Relaxed structures from a DFT study of C on Ge's site in GeO2 (P3121)

They can include metastable forms and reference structures, such as a clean host or a free molecule. Learned potentials proposed many of the starting structures, and made any amorphous part.

A periodic cell (CGe23O48, charge +3, atomic moments summing to 0.9 μB), relaxed in HSE06:
72
Lattice="-4.9875 -8.6387 0 -9.9751 0 0 0 0 -11.3487" pbc="T T T"
Ge -6.067 -1.979 -11.267
O -9.269 -4.797 -11.14
O -4.12 -4.832 -10.76
O -6.921 -0.427 -10.766
O -1.684 -0.324 -10.767
O -11.39 -3.087 -10.167
O -8.837 -7.34 -10.069
Ge -10.601 -4.612 -10.062
O -13.246 -7.494 -10.008
O -6.226 -3.044 -9.908
C -12.273 -8.308 -9.807
Ge -2.838 -0.02 -9.473
Ge -5.205 -4.396 -9.44
O -11.551 -5.702 -9.107
O -6.261 -5.734 -9.056
O -3.859 -1.377 -9.041
O -11.694 -8.345 -8.656
O -9.434 -4.433 -8.451
O -9.22 -3.176 -8.166
O -6.96 -8.25 -8
O -4.262 -3.981 -8.016
Ge -11.303 -6.778 -7.743
Ge -6.246 -6.708 -7.599
Ge -3.661 -2.386 -7.61
O -9.661 -6.986 -7.169
O -1.985 -2.509 -7.084
O -4.636 -6.993 -7.001
O -6.989 -2.797 -6.634
O -7.192 -5.835 -6.375
Ge -8.663 -3.027 -6.377
O -12.089 -6.174 -6.331
O -4.448 -1.62 -6.228
O -9.571 -1.637 -5.921
Ge -8.779 -6.273 -5.833
Ge -3.756 -6.244 -5.689
Ge -1.352 -1.743 -5.644
Ge -5.986 -1.871 -5.469
O -9.33 -4.477 -5.425
O -4.247 -4.637 -5.186
O -6.731 -0.317 -5.157
O -1.921 -0.168 -5.181
O -8.888 -7.087 -4.303
O -11.476 -2.892 -4.3
O -13.781 -7.233 -4.242
O -6.14 -2.87 -4.042
Ge -12.722 -8.537 -3.762
Ge -10.35 -4.1 -3.789
Ge -7.859 -8.43 -3.738
Ge -5.133 -4.271 -3.706
O -11.197 -5.561 -3.393
O -6.152 -5.623 -3.275
O -3.907 -1.134 -3.286
O -8.729 -1.241 -3.244
O -9.159 -3.829 -2.559
O -6.765 -8.175 -2.394
O -11.724 -8.133 -2.37
O -4.122 -3.862 -2.33
Ge -10.96 -6.617 -1.994
Ge -5.99 -6.686 -1.896
Ge -8.562 -2.307 -1.867
Ge -3.647 -2.223 -1.917
O -9.309 -6.983 -1.555
O -1.949 -2.395 -1.516
O -4.345 -7.039 -1.351
O -6.926 -2.573 -1.31
O -6.821 -6.009 -0.499
O -11.765 -5.927 -0.524
O -4.461 -1.587 -0.474
O -9.415 -1.733 -0.448
Ge -13.439 -6.297 -0.052
Ge -8.487 -6.348 -0.13
Ge -1.14 -1.848 -0.067

A periodic cell (CGe23O48, charge +2), relaxed in HSE06:
72
Lattice="-4.9875 -8.6387 0 -9.9751 0 0 0 0 -11.3487" pbc="T T T"
Ge -8.581 -6.292 -11.316
Ge -5.975 -2.1 -11.263
Ge -11.059 -1.915 -11.326
O -9.224 -4.721 -10.865
O -1.761 -0.371 -10.859
O -4.253 -4.611 -10.822
O -12.976 -8.276 -10.397
O -6.102 -0.625 -10.159
O -13.749 -7.171 -9.979
O -6.413 -3.186 -9.975
O -8.798 -7.362 -9.931
O -11.089 -2.863 -9.835
C -11.967 -8.531 -9.624
Ge -10.19 -4.308 -9.472
Ge -2.799 -0.09 -9.467
Ge -5.314 -4.436 -9.419
O -6.254 -5.853 -9.037
O -11.334 -5.58 -9.045
O -3.759 -1.49 -9.025
O -11.888 -8.138 -8.422
O -9.138 -4.214 -8.056
O -6.848 -8.387 -8.011
O -4.381 -4.026 -7.994
Ge -11.222 -6.616 -7.654
Ge -6.177 -6.832 -7.58
Ge -3.707 -2.465 -7.567
O -9.632 -7.044 -7.063
O -4.547 -7.034 -6.998
O -2.085 -2.751 -6.969
O -7.045 -2.881 -6.767
Ge -8.719 -3.298 -6.66
O -12.051 -6.042 -6.25
O -7.089 -6.021 -6.296
O -4.554 -1.651 -6.255
O -9.579 -1.869 -6.182
Ge -8.697 -6.372 -5.744
Ge -3.728 -6.24 -5.671
Ge -1.289 -1.923 -5.652
Ge -6.124 -1.95 -5.561
O -9.211 -4.618 -5.323
O -4.321 -4.666 -5.181
O -6.815 -0.379 -5.21
O -1.838 -0.335 -5.188
O -8.833 -7.274 -4.261
O -13.763 -7.236 -4.231
O -11.311 -2.963 -4.223
O -6.223 -2.912 -4.097
Ge -12.739 -8.579 -3.779
Ge -10.2 -4.21 -3.754
Ge -7.786 -8.61 -3.748
Ge -5.234 -4.312 -3.716
O -11.108 -5.641 -3.379
O -6.302 -5.629 -3.281
O -3.764 -1.35 -3.268
O -8.778 -1.273 -3.281
O -9.072 -3.886 -2.469
O -6.76 -8.252 -2.38
O -11.717 -8.205 -2.397
O -4.182 -3.983 -2.34
Ge -11.044 -6.66 -1.935
Ge -6.133 -6.692 -1.891
Ge -3.546 -2.412 -1.878
Ge -8.56 -2.3 -1.877
O -9.415 -6.951 -1.373
O -4.455 -6.911 -1.421
O -1.888 -2.666 -1.354
O -6.887 -2.392 -1.358
O -11.921 -5.953 -0.573
O -6.931 -6.014 -0.483
O -4.363 -1.756 -0.457
O -9.389 -1.712 -0.457
Ge -3.627 -6.098 -0.119

A periodic cell (CGe23O48, charge +1, atomic moments summing to 0.8 μB), relaxed in HSE06:
72
Lattice="-4.9875 -8.6387 0 -9.9751 0 0 0 0 -11.3487" pbc="T T T"
Ge -13.542 -6.392 -11.246
O -6.633 -0.399 -10.986
O -9.27 -4.694 -10.911
O -1.76 -0.328 -10.912
O -4.176 -4.858 -10.717
O -8.82 -7.323 -9.975
O -6.265 -3.041 -10.008
O -11.233 -2.862 -9.984
O -13.619 -7.483 -9.757
Ge -10.202 -4.188 -9.52
Ge -2.79 -0.02 -9.513
Ge -5.257 -4.35 -9.42
C -13.074 -8.342 -8.981
O -6.294 -5.68 -8.954
O -3.812 -1.35 -8.997
O -11.277 -5.456 -8.941
O -8.659 -0.84 -8.864
O -12.024 -8.108 -8.279
O -9.082 -3.677 -8.262
O -6.791 -8.297 -8.1
O -4.277 -3.935 -8.025
Ge -6.203 -6.742 -7.557
Ge -11.203 -6.59 -7.631
Ge -3.599 -2.379 -7.582
Ge -8.522 -2.183 -7.58
O -9.597 -7.035 -7.121
O -1.925 -2.609 -7.103
O -6.867 -2.432 -7.123
O -4.548 -6.997 -7.026
O -12.039 -6.066 -6.204
O -7.093 -6.057 -6.214
O -4.383 -1.692 -6.16
O -9.438 -1.607 -6.217
Ge -8.745 -6.348 -5.716
Ge -1.121 -1.919 -5.697
Ge -3.713 -6.295 -5.646
Ge -6.042 -1.909 -5.646
O -9.405 -4.789 -5.269
O -4.319 -4.726 -5.194
O -6.71 -0.357 -5.169
O -1.743 -0.362 -5.184
O -8.851 -7.38 -4.304
O -11.261 -2.982 -4.307
O -6.293 -3.016 -4.304
O -13.77 -7.327 -4.231
Ge -10.279 -4.346 -3.804
Ge -5.265 -4.338 -3.765
Ge -7.735 -0.019 -3.776
Ge -2.76 -0.009 -3.791
O -8.759 -1.364 -3.331
O -3.779 -1.354 -3.307
O -6.224 -5.702 -3.234
O -11.33 -5.635 -3.23
O -9.192 -3.984 -2.471
O -11.746 -8.295 -2.354
O -6.756 -8.277 -2.385
O -4.203 -3.989 -2.41
Ge -11.093 -6.737 -1.879
Ge -8.587 -2.427 -1.942
Ge -3.541 -2.435 -1.945
Ge -6.099 -6.751 -1.827
O -6.91 -2.663 -1.464
O -1.868 -2.628 -1.46
O -9.416 -6.935 -1.428
O -4.486 -7.116 -1.194
O -6.947 -6.013 -0.478
O -4.351 -1.85 -0.499
O -9.379 -1.724 -0.533
O -11.902 -6.164 -0.413
Ge -6.039 -2.033 -0.081
Ge -1.092 -1.868 -0.079
Ge -8.618 -6.258 -0.014

A periodic cell (CGe23O48), relaxed in HSE06:
72
Lattice="-4.9875 -8.6387 0 -9.9751 0 0 0 0 -11.3487" pbc="T T T"
Ge -13.469 -6.493 -11.216
Ge -6.202 -1.87 -11.184
O -9.23 -4.667 -10.889
O -1.815 -0.33 -10.856
O -4.152 -4.95 -10.706
O -6.817 -0.315 -10.563
O -8.824 -7.289 -9.96
O -11.266 -2.918 -9.969
O -6.26 -3.097 -9.936
O -13.41 -7.572 -9.793
Ge -7.816 -8.636 -9.457
Ge -10.204 -4.225 -9.49
C -7.61 -0.002 -9.459
Ge -5.216 -4.411 -9.423
O -8.416 -1.074 -9.126
O -11.243 -5.541 -8.979
O -3.835 -1.345 -8.957
O -6.277 -5.718 -8.943
O -11.806 -8.323 -8.353
O -9.137 -3.69 -8.207
O -6.809 -8.307 -8.053
O -4.244 -3.966 -8.024
Ge -11.19 -6.77 -7.733
Ge -8.477 -2.146 -7.699
Ge -3.605 -2.4 -7.561
Ge -6.181 -6.757 -7.53
O -9.554 -7.045 -7.134
O -1.927 -2.607 -7.096
O -6.89 -2.544 -7.082
O -4.535 -6.984 -7
O -11.985 -6.148 -6.291
O -9.423 -1.513 -6.348
O -7.072 -6.054 -6.198
O -4.394 -1.742 -6.133
Ge -8.739 -6.336 -5.736
Ge -3.638 -6.286 -5.668
Ge -11.04 -1.87 -5.75
Ge -6.065 -1.954 -5.65
O -9.336 -4.756 -5.265
O -6.685 -0.383 -5.178
O -1.755 -0.356 -5.18
O -4.2 -4.714 -5.124
O -8.836 -7.355 -4.307
O -6.29 -3.047 -4.287
O -11.166 -2.908 -4.33
O -13.71 -7.306 -4.24
Ge -10.225 -4.294 -3.824
Ge -7.685 -0.001 -3.784
Ge -2.767 0 -3.782
Ge -5.234 -4.344 -3.744
O -11.281 -5.591 -3.281
O -8.718 -1.338 -3.332
O -3.843 -1.289 -3.259
O -6.176 -5.73 -3.238
O -11.678 -8.254 -2.386
O -6.75 -8.278 -2.38
O -9.191 -3.925 -2.444
O -4.348 -3.884 -2.3
Ge -11.057 -6.683 -1.918
Ge -8.626 -2.354 -1.901
Ge -6.054 -6.766 -1.817
Ge -3.748 -2.306 -1.829
O -9.385 -6.893 -1.436
O -2.08 -2.586 -1.368
O -6.998 -2.494 -1.275
O -4.438 -7.127 -1.217
O -9.521 -1.655 -0.568
O -11.883 -6.094 -0.488
O -6.918 -6.026 -0.474
O -4.565 -1.595 -0.433
Ge -8.595 -6.234 -0.008
Ge -1.191 -1.881 -0.035

A periodic cell (CGe23O48, charge +1, atomic moments summing to 0.9 μB), relaxed in HSE06:
72
Lattice="-4.9875 -8.6387 0 -9.9751 0 0 0 0 -11.3487" pbc="T T T"
Ge -13.467 -6.443 -11.267
Ge -6.161 -1.983 -11.216
O -9.25 -4.681 -10.922
O -1.81 -0.316 -10.85
O -4.139 -4.922 -10.708
O -6.972 -0.487 -10.521
O -8.845 -7.303 -9.969
O -6.271 -3.141 -9.926
O -11.236 -2.882 -9.947
O -13.334 -7.495 -9.791
Ge -10.214 -4.234 -9.529
Ge -2.838 -0.001 -9.455
C -12.544 -8.518 -9.443
Ge -5.212 -4.45 -9.402
O -6.263 -5.767 -8.95
O -11.267 -5.512 -8.965
O -3.841 -1.363 -8.975
O -8.482 -0.979 -9.04
O -11.722 -8.272 -8.405
O -9.078 -3.752 -8.264
O -6.825 -8.327 -8.038
O -4.253 -3.982 -8.008
Ge -11.16 -6.705 -7.696
Ge -3.609 -2.41 -7.573
Ge -8.487 -2.271 -7.598
Ge -6.184 -6.782 -7.514
O -9.529 -7.007 -7.127
O -1.935 -2.628 -7.091
O -6.863 -2.532 -7.078
O -4.528 -7 -7.003
O -9.469 -1.501 -6.385
O -11.992 -6.149 -6.265
O -7.052 -6.037 -6.189
O -4.382 -1.731 -6.143
Ge -8.718 -6.308 -5.718
Ge -3.655 -6.287 -5.657
Ge -1.116 -1.86 -5.742
Ge -6.036 -1.946 -5.623
O -9.338 -4.725 -5.28
O -6.702 -0.386 -5.19
O -1.769 -0.33 -5.188
O -4.202 -4.71 -5.118
O -8.838 -7.327 -4.292
O -6.292 -3.052 -4.284
O -11.162 -2.879 -4.313
O -13.721 -7.31 -4.233
Ge -12.675 -8.636 -3.783
Ge -7.761 -8.619 -3.778
Ge -10.225 -4.277 -3.828
Ge -5.235 -4.35 -3.736
O -11.286 -5.57 -3.286
O -8.721 -1.334 -3.33
O -3.84 -1.289 -3.276
O -6.171 -5.741 -3.238
O -11.664 -8.251 -2.399
O -6.759 -8.287 -2.368
O -9.188 -3.927 -2.449
O -4.363 -3.876 -2.285
Ge -11.031 -6.68 -1.948
Ge -8.639 -2.354 -1.905
Ge -6.066 -6.771 -1.815
Ge -3.732 -2.302 -1.847
O -9.367 -6.904 -1.452
O -2.075 -2.592 -1.359
O -6.998 -2.502 -1.301
O -4.449 -7.146 -1.206
O -11.852 -6.133 -0.487
O -6.913 -6.021 -0.467
O -9.509 -1.669 -0.547
O -4.555 -1.589 -0.436
Ge -8.591 -6.248 -0.016
Ge -1.192 -1.866 -0.035

A periodic cell (CGe23O48, charge -2), relaxed in HSE06:
72
Lattice="-4.9875 -8.6387 0 -9.9751 0 0 0 0 -11.3487" pbc="T T T"
Ge -8.615 -6.272 -11.307
Ge -6.46 -1.806 -11.318
O -9.25 -4.713 -10.853
O -1.718 -0.374 -10.868
O -4.211 -4.672 -10.838
O -11.428 -7.99 -10.41
O -6.43 -3.138 -9.961
O -11.257 -2.985 -10.014
O -8.666 -7.284 -9.878
O -13.413 -7.143 -9.834
C -12.248 -7.716 -9.566
Ge -5.294 -4.311 -9.482
Ge -2.716 -0.053 -9.462
Ge -10.115 -4.168 -9.415
O -8.926 -1.282 -9.147
O -6.095 -5.828 -9.026
O -11.214 -5.428 -8.852
O -3.787 -1.337 -8.945
O -12.028 -7.904 -8.257
O -4.276 -3.966 -8.059
O -6.756 -8.344 -8.014
O -9.1 -3.894 -8.029
Ge -8.569 -2.176 -7.779
Ge -6.061 -6.796 -7.58
Ge -3.619 -2.42 -7.572
Ge -11.14 -6.544 -7.524
O -1.942 -2.65 -7.112
O -6.91 -2.436 -7.15
O -9.547 -7.056 -7.009
O -4.464 -7.044 -6.926
O -6.974 -6.062 -6.261
O -9.377 -1.725 -6.21
O -11.981 -5.969 -6.104
O -4.41 -1.747 -6.144
Ge -8.597 -6.354 -5.694
Ge -11.025 -1.988 -5.744
Ge -6.108 -1.928 -5.704
Ge -3.654 -6.285 -5.579
O -9.226 -4.796 -5.219
O -4.304 -4.732 -5.125
O -1.718 -0.471 -5.147
O -6.653 -0.352 -5.124
O -11.29 -3.102 -4.397
O -8.703 -7.389 -4.284
O -6.328 -3.033 -4.346
O -13.742 -7.362 -4.196
Ge -10.279 -4.42 -3.863
Ge -2.728 -0.108 -3.757
Ge -5.284 -4.292 -3.719
Ge -7.719 -0.073 -3.748
O -11.222 -5.827 -3.403
O -8.716 -1.449 -3.359
O -6.243 -5.694 -3.267
O -3.822 -1.351 -3.217
O -6.696 -8.298 -2.392
O -9.35 -4.05 -2.439
O -4.195 -3.961 -2.399
O -11.773 -8.304 -2.308
Ge -8.53 -2.557 -1.97
Ge -11.095 -6.739 -1.899
Ge -6.105 -6.739 -1.859
Ge -3.715 -2.379 -1.752
O -6.915 -2.952 -1.522
O -1.996 -2.566 -1.397
O -9.457 -6.987 -1.334
O -4.484 -7.028 -1.244
O -11.977 -5.816 -0.697
O -9.42 -1.75 -0.672
O -6.972 -6.044 -0.511
O -4.587 -1.774 -0.411
Ge -11.036 -1.925 -0.051
Ge -13.537 -6.189 -0.008

A periodic cell (CGe23O48, charge +3, atomic moments summing to 0.9 μB), relaxed in DD-RSH-CAM:
72
Lattice="-4.9875 -8.6387 0 -9.9751 0 0 0 0 -11.3487" pbc="T T T"
Ge -6.069 -1.992 -11.31
O -9.307 -4.86 -11.11
O -4.098 -4.929 -10.71
O -6.883 -0.48 -10.734
O -1.681 -0.391 -10.739
O -11.34 -3.099 -10.197
O -8.777 -7.365 -10.09
O -13.18 -7.517 -10.043
Ge -10.545 -4.571 -9.998
O -6.148 -3.082 -10.007
C -12.215 -8.319 -9.826
Ge -5.163 -4.391 -9.459
Ge -2.798 -0.013 -9.474
O -11.464 -5.697 -9.116
O -6.237 -5.658 -9.024
O -3.78 -1.345 -8.995
O -11.64 -8.302 -8.685
O -9.429 -4.345 -8.451
O -6.943 -8.158 -8.054
O -4.244 -3.91 -8.081
O -9.241 -3.136 -8.097
Ge -11.311 -6.765 -7.771
Ge -6.286 -6.639 -7.61
Ge -3.665 -2.359 -7.598
O -9.719 -6.916 -7.138
O -4.734 -6.909 -6.958
O -2.034 -2.454 -7.018
O -7.059 -2.8 -6.579
O -12.172 -6.214 -6.424
O -7.277 -5.827 -6.43
Ge -8.697 -3.052 -6.328
O -4.524 -1.688 -6.256
O -9.614 -1.711 -5.867
Ge -8.809 -6.26 -5.832
Ge -3.771 -6.262 -5.694
Ge -1.365 -1.772 -5.592
Ge -6.013 -1.923 -5.463
O -9.356 -4.496 -5.415
O -4.205 -4.697 -5.115
O -6.729 -0.401 -5.121
O -1.929 -0.232 -5.127
O -13.731 -7.287 -4.314
O -8.843 -7.101 -4.349
O -11.467 -2.949 -4.314
O -6.074 -2.917 -4.068
Ge -12.703 -8.553 -3.781
Ge -10.348 -4.113 -3.785
Ge -7.849 -8.413 -3.739
Ge -5.077 -4.271 -3.679
O -11.135 -5.562 -3.372
O -6.058 -5.593 -3.205
O -8.689 -1.208 -3.213
O -3.86 -1.082 -3.231
O -9.164 -3.769 -2.615
O -11.704 -8.108 -2.445
O -6.767 -8.105 -2.443
O -4.117 -3.789 -2.33
Ge -10.982 -6.627 -2.004
Ge -6.005 -6.673 -1.875
Ge -8.578 -2.291 -1.89
Ge -3.646 -2.183 -1.913
O -9.368 -6.952 -1.523
O -1.99 -2.363 -1.483
O -4.41 -7.034 -1.295
O -6.98 -2.526 -1.304
O -11.824 -5.996 -0.589
O -6.892 -6.048 -0.531
O -9.465 -1.773 -0.508
O -4.506 -1.581 -0.522
Ge -8.522 -6.371 -0.132
Ge -13.436 -6.342 -0.056
Ge -1.147 -1.868 -0.074

A periodic cell (CGe23O48, charge +2), relaxed in DD-RSH-CAM:
72
Lattice="-4.9875 -8.6387 0 -9.9751 0 0 0 0 -11.3487" pbc="T T T"
Ge -8.58 -6.331 -11.323
Ge -5.987 -2.083 -11.269
Ge -11.05 -1.97 -11.308
O -9.197 -4.815 -10.779
O -4.215 -4.671 -10.802
O -1.736 -0.474 -10.789
O -12.95 -8.284 -10.407
O -6.348 -3.226 -10.053
O -6.14 -0.693 -10.11
O -8.738 -7.435 -10.003
O -13.694 -7.177 -10.018
O -11.054 -2.953 -9.881
C -11.964 -8.552 -9.627
Ge -5.282 -4.435 -9.458
Ge -2.766 -0.109 -9.458
Ge -10.169 -4.352 -9.448
O -6.192 -5.833 -9.063
O -11.307 -5.585 -9.014
O -3.744 -1.425 -8.931
O -11.871 -8.123 -8.451
O -6.819 -8.316 -8.068
O -4.403 -3.961 -8.06
O -9.183 -4.165 -8.035
Ge -11.259 -6.62 -7.658
Ge -6.193 -6.785 -7.626
Ge -3.749 -2.451 -7.547
O -9.708 -7.007 -7.028
O -4.613 -6.928 -6.989
O -2.184 -2.743 -6.888
Ge -8.776 -3.334 -6.615
O -7.127 -2.934 -6.633
O -7.176 -6.028 -6.405
O -12.113 -6.088 -6.291
O -4.644 -1.714 -6.271
O -9.661 -1.938 -6.193
Ge -8.721 -6.374 -5.776
Ge -3.75 -6.24 -5.678
Ge -1.323 -1.967 -5.623
Ge -6.165 -1.986 -5.536
O -9.23 -4.638 -5.321
O -6.831 -0.44 -5.176
O -4.287 -4.698 -5.136
O -1.851 -0.409 -5.149
O -13.748 -7.276 -4.304
O -8.766 -7.274 -4.328
O -11.266 -2.982 -4.206
O -6.114 -2.902 -4.082
Ge -12.727 -8.564 -3.795
Ge -7.764 -8.586 -3.76
Ge -5.159 -4.279 -3.703
Ge -10.168 -4.203 -3.747
O -11.016 -5.626 -3.359
O -6.207 -5.552 -3.223
O -3.72 -1.27 -3.198
O -8.721 -1.224 -3.235
O -6.74 -8.155 -2.456
O -11.709 -8.129 -2.47
O -9.05 -3.814 -2.511
O -4.103 -3.911 -2.385
Ge -6.124 -6.653 -1.901
Ge -11.043 -6.641 -1.946
Ge -3.54 -2.363 -1.866
Ge -8.56 -2.266 -1.88
O -4.499 -6.883 -1.37
O -9.466 -6.924 -1.335
O -1.926 -2.612 -1.317
O -6.936 -2.315 -1.311
O -11.951 -5.983 -0.619
O -6.983 -6.047 -0.538
O -4.408 -1.769 -0.482
O -9.437 -1.748 -0.504
Ge -3.613 -6.116 -0.127

A periodic cell (CGe23O48, charge +1, atomic moments summing to 0.8 μB), relaxed in DD-RSH-CAM:
72
Lattice="-4.9875 -8.6387 0 -9.9751 0 0 0 0 -11.3487" pbc="T T T"
Ge -13.558 -6.421 -11.241
O -6.67 -0.511 -10.96
O -1.782 -0.396 -10.903
O -9.244 -4.744 -10.838
O -4.159 -4.942 -10.635
O -6.189 -3.105 -10.051
O -11.236 -2.934 -10.056
O -8.749 -7.35 -10.009
O -13.61 -7.532 -9.816
Ge -10.179 -4.176 -9.519
Ge -2.756 -0.023 -9.515
Ge -5.224 -4.371 -9.402
C -13.061 -8.322 -8.987
O -6.269 -5.638 -8.892
O -11.181 -5.433 -8.886
O -3.743 -1.316 -8.949
O -8.637 -0.8 -8.807
O -12.026 -8.034 -8.301
O -9.106 -3.553 -8.319
O -6.761 -8.252 -8.149
O -4.241 -3.882 -8.075
Ge -6.212 -6.73 -7.559
Ge -11.2 -6.572 -7.621
Ge -3.595 -2.364 -7.581
Ge -8.557 -2.131 -7.561
O -6.957 -2.423 -7.058
O -9.658 -7.046 -7.046
O -4.585 -6.934 -7.02
O -1.97 -2.574 -7.041
O -12.078 -6.059 -6.254
O -7.143 -6.119 -6.247
O -4.442 -1.731 -6.212
O -9.498 -1.579 -6.245
Ge -8.756 -6.375 -5.706
Ge -3.705 -6.309 -5.67
Ge -6.052 -1.947 -5.653
Ge -1.132 -1.914 -5.683
O -9.386 -4.846 -5.218
O -4.281 -4.784 -5.154
O -6.696 -0.443 -5.123
O -1.762 -0.411 -5.133
O -13.72 -7.388 -4.334
O -8.821 -7.407 -4.332
O -6.215 -3.064 -4.346
O -11.191 -3.002 -4.348
Ge -7.74 -8.633 -3.781
Ge -10.254 -4.342 -3.804
Ge -5.209 -4.344 -3.773
Ge -7.712 -0.024 -3.793
O -8.72 -1.321 -3.276
O -6.123 -5.679 -3.201
O -11.274 -5.595 -3.195
O -3.74 -1.3 -3.249
O -9.229 -3.915 -2.478
O -4.172 -3.924 -2.461
O -11.74 -8.213 -2.436
O -6.749 -8.202 -2.435
Ge -11.118 -6.711 -1.882
Ge -8.611 -2.402 -1.938
Ge -3.55 -2.407 -1.948
Ge -6.103 -6.727 -1.831
O -1.908 -2.576 -1.46
O -9.496 -6.909 -1.357
O -6.973 -2.639 -1.44
O -4.541 -7.078 -1.151
O -4.417 -1.887 -0.551
O -9.434 -1.742 -0.563
O -7.016 -6.036 -0.543
O -11.962 -6.212 -0.445
Ge -6.055 -2.098 -0.091
Ge -1.111 -1.897 -0.086
Ge -8.634 -6.271 -0.008

A periodic cell (CGe23O48), relaxed in DD-RSH-CAM:
72
Lattice="-4.9875 -8.6387 0 -9.9751 0 0 0 0 -11.3487" pbc="T T T"
Ge -13.487 -6.515 -11.206
Ge -6.194 -1.865 -11.193
O -9.237 -4.73 -10.845
O -1.809 -0.4 -10.808
O -4.136 -5.025 -10.618
O -6.784 -0.354 -10.538
O -8.764 -7.315 -9.996
O -6.17 -3.107 -10.008
O -11.27 -2.995 -10.014
O -13.371 -7.597 -9.834
Ge -7.795 -8.635 -9.458
Ge -10.189 -4.232 -9.493
C -7.574 -0.001 -9.459
Ge -5.199 -4.402 -9.422
O -8.382 -1.043 -9.082
O -6.279 -5.637 -8.897
O -11.158 -5.528 -8.908
O -3.773 -1.318 -8.918
O -11.768 -8.285 -8.382
O -9.121 -3.616 -8.297
O -6.794 -8.235 -8.11
O -4.244 -3.902 -8.074
Ge -11.183 -6.773 -7.726
Ge -8.496 -2.125 -7.709
Ge -6.213 -6.714 -7.551
Ge -3.613 -2.385 -7.563
O -9.61 -7.065 -7.065
O -4.607 -6.915 -6.993
O -1.989 -2.589 -7.028
O -6.971 -2.526 -7.032
O -12.051 -6.202 -6.353
O -9.491 -1.54 -6.417
O -7.133 -6.084 -6.242
O -4.46 -1.762 -6.195
Ge -8.751 -6.37 -5.73
Ge -3.655 -6.321 -5.694
Ge -6.078 -1.997 -5.659
Ge -11.047 -1.884 -5.746
O -9.358 -4.837 -5.236
O -4.169 -4.791 -5.08
O -6.682 -0.484 -5.112
O -1.756 -0.419 -5.141
O -6.217 -3.116 -4.352
O -11.07 -2.924 -4.365
O -13.68 -7.383 -4.338
O -8.781 -7.388 -4.339
Ge -10.171 -4.282 -3.819
Ge -7.664 -0.002 -3.784
Ge -2.742 0 -3.784
Ge -5.183 -4.356 -3.746
O -6.083 -5.714 -3.201
O -11.204 -5.523 -3.215
O -8.693 -1.259 -3.23
O -3.784 -1.256 -3.229
O -11.672 -8.155 -2.454
O -9.158 -3.848 -2.484
O -6.746 -8.218 -2.427
O -4.37 -3.802 -2.329
Ge -11.069 -6.643 -1.907
Ge -8.642 -2.319 -1.872
Ge -6.062 -6.754 -1.82
Ge -3.758 -2.271 -1.836
O -9.452 -6.877 -1.369
O -2.141 -2.56 -1.321
O -7.061 -2.437 -1.218
O -4.506 -7.101 -1.149
O -9.593 -1.724 -0.571
O -11.961 -6.116 -0.533
O -6.982 -6.049 -0.538
O -4.62 -1.572 -0.503
Ge -8.606 -6.249 -0.003
Ge -1.225 -1.921 -0.014

A periodic cell (CGe23O48, charge -2), relaxed in DD-RSH-CAM:
72
Lattice="-4.9875 -8.6387 0 -9.9751 0 0 0 0 -11.3487" pbc="T T T"
Ge -8.675 -6.303 -11.319
Ge -6.428 -1.805 -11.344
O -9.319 -4.808 -10.789
O -4.261 -4.725 -10.809
O -1.698 -0.442 -10.849
O -11.364 -7.885 -10.384
O -6.37 -3.123 -10.023
O -11.205 -2.998 -10.039
O -8.612 -7.334 -9.948
O -13.387 -7.134 -9.866
C -12.213 -7.652 -9.576
Ge -5.281 -4.275 -9.475
Ge -2.663 -0.043 -9.483
Ge -10.146 -4.191 -9.401
O -8.878 -1.206 -9.086
O -6.078 -5.717 -8.913
O -3.687 -1.293 -8.907
O -11.254 -5.354 -8.751
O -12.02 -7.833 -8.27
O -6.717 -8.261 -8.094
O -4.244 -3.875 -8.127
O -9.129 -3.82 -8.086
Ge -8.591 -2.154 -7.776
Ge -6.054 -6.769 -7.565
Ge -3.602 -2.382 -7.576
Ge -11.167 -6.513 -7.496
O -6.974 -2.439 -7.129
O -9.577 -6.941 -7.005
O -1.992 -2.63 -7.019
O -4.505 -7.051 -6.881
O -6.995 -6.138 -6.253
O -9.416 -1.755 -6.238
O -4.474 -1.757 -6.218
O -12.021 -6.044 -6.084
Ge -8.598 -6.367 -5.694
Ge -11.013 -2.014 -5.712
Ge -6.12 -1.978 -5.73
Ge -13.635 -6.356 -5.56
O -9.181 -4.851 -5.145
O -4.303 -4.839 -5.097
O -6.659 -0.454 -5.104
O -1.699 -0.534 -5.101
O -8.679 -7.447 -4.355
O -11.182 -3.119 -4.385
O -6.237 -3.078 -4.392
O -13.682 -7.424 -4.207
Ge -10.219 -4.429 -3.837
Ge -7.685 -0.114 -3.758
Ge -2.713 -0.109 -3.773
Ge -5.247 -4.323 -3.739
O -11.161 -5.795 -3.374
O -8.644 -1.471 -3.345
O -6.201 -5.662 -3.213
O -3.751 -1.349 -3.208
O -9.301 -4.013 -2.455
O -4.183 -3.924 -2.459
O -11.768 -8.27 -2.365
O -6.728 -8.231 -2.439
Ge -8.526 -2.546 -1.964
Ge -11.149 -6.728 -1.913
Ge -6.154 -6.72 -1.848
Ge -3.708 -2.386 -1.789
O -6.94 -2.902 -1.488
O -9.557 -6.946 -1.309
O -2.047 -2.575 -1.342
O -4.592 -7.01 -1.167
O -12.094 -5.853 -0.77
O -9.482 -1.793 -0.729
O -7.082 -6.058 -0.567
O -4.621 -1.828 -0.49
Ge -11.045 -1.957 -0.056
Ge -3.613 -6.198 -0.004
